Computed properties of Co3Au3Sb2 (P4mm)

The starting structure is that of Ni3Fe (Pm-3m), with Ni replaced by equal parts of Co and Au and Fe replaced by Sb in one ordered arrangement.

How was it computed?
The geometry is from PBEsol (420 eV cutoff) under symmetry constraints. Values from the machine-learned potential PET-OMat-S follow a separate relaxation.

Computing times, on virtual CPUs of a shared Intel Xeon (Granite Rapids) server
Method | k-points | One run
PBEsol | 9×9×4 | 2.1 min on 4 CPUs
PET-OMat-S | n/a | under 1 s on 1 CPU
One run is the wall time to compute the 8-atom cell from scratch, at fixed geometry with those k-points, plus any analysis of its bands, orbitals and charges, which differs between methods.

A machine-learned potential finds that this structure, once disturbed, distorts and gains at least 41 meV per atom. The density of states is a broadened average over interpolated bands, and can be 20% or more from the value at the Fermi level itself. Bulk Co3Au3Sb2 was computed with parallel spins. At its relaxed geometry under PBEsol, the lower of two antiparallel starts ends within 15 meV per magnetic atom, so the true order is left open.

Where are the atoms?
The crystal is tetragonal (P4mm). Its primitive cell in POSCAR format:
Co3Au3Sb2
1.0
3.9567 0 0
0 3.9567 0
0 0 8.0247
Co Sb Au
3 2 3
Direct
0.5 0.5 0.0362
0.5 0 0.236
0 0.5 0.236
0 0 0.0334
0 0 0.4515
0.5 0.5 0.4765
0.5 0 0.7652
0 0.5 0.7652

What does the calculation predict?
Method | Formation energy (eV/atom) | Spin moment per atom (μB) | Volume per atom (Å³) | Density of states at E_F (states/eV per atom)
PBEsol | 0.163 | 0.45 | 15.70 | 0.98
PET-OMat-S | 0.157 | n/a | 16.86 | n/a

It has no band gap in PBEsol, and the states at the Fermi level are mainly Co d. r2SCAN in a DFT program has no result, as its electronic state failed the program's own checks.

What is known of its stability?
At 0 K, PET-OMat-S finds a vibration that is very soft or unstable. In PBEsol it is unstable against its elements.